Crystal record: LuMnSi3 (P63/mmc)

The starting structure is that of CeCrGe3 (P63/mmc), with Cr replaced by Mn, Ge replaced by Si, and Ce replaced by Lu.

VASP relaxed the atoms and the lattice in PBE, with PBE PAW potentials (Si, Mn_pv, Lu_3), a 520 eV cutoff, Gaussian smearing of 0.1 eV and 5×5×5 k-points along the computed cell's own vectors. The spins are collinear and spin–orbit coupling is left out, so no moment has an orbital part. An atom's moment is the part within a sphere round it, so the atoms' moments needn't add up to the cell's. In a test, such moments on V to Ni lay typically 0.2 to 0.4 μB from measured ordered moments. In a test, a search of spin orders like the one below ended with antiparallel spins for three in four known antiferromagnets, and with parallel ones for seven in eight ferromagnets.

Computing times, on virtual CPUs of a shared Intel Xeon server
Method | k-points | Work | Runs | Total CPU time
PBE (VASP) | 5×5×5 | 1 cell of 10 atoms, relaxed | 8 | 1.7 h
A total includes any relaxation, mostly from another method's geometry, and further runs for band edges, spin states, other properties or references, whose cells and meshes can differ.

A machine-learned potential finds that the relaxed structure, once disturbed, distorts and gains about 24 meV per atom or more. The PBE formation energy is against the pure elements, each relaxed by the same method, and has no fitted corrections. In a test on known compounds, such values lay typically 0.05 eV per atom from measured enthalpies, and over 0.18 in one case of ten. It doesn't show whether the crystal is stable against other compounds.

The crystal is hexagonal (P63/mmc). Its 10-atom cell in fractional coordinates:
a, b, c = 5.77, 5.77, 5.379 Å; α, β, γ = 90°, 90°, 120°
Si 0.1955 0.8045 0.25
Si 0.8045 0.609 0.75
Si 0.1955 0.391 0.25
Si 0.8045 0.1955 0.75
Si 0.391 0.1955 0.75
Si 0.609 0.8045 0.25
Mn 0 0 0.5
Mn 0 0 0
Lu 0.6667 0.3333 0.25
Lu 0.3333 0.6667 0.75

Spin moments in μB, in the same order of atoms:
PBE: −0.03 −0.03 −0.03 −0.03 −0.03 −0.03 1.22 1.22 −0.03 −0.03

Property | Method and value
Net spin moment of the 10-atom cell | PBE gives 2.09 μB
Formation energy | PBE gives −0.444 eV/atom
Volume | PBE gives 15.51 Å³ per atom

In PBE the state given has parallel spins, and no gap or one of under 0.1 eV. Its spins started with sizes of 4 μB on Mn. The crystal was first relaxed from a start with parallel spins, and two other patterns of signs were then tried at that geometry. The first state is the one given. The nearest other had antiparallel spins that cancel, and lay 19 meV per atom of Mn above it. An order that wasn't tried may lie lower. The relaxation kept the symmetry of the atoms and their starting spins. Any distortions of under 0.02 Å were then averaged out.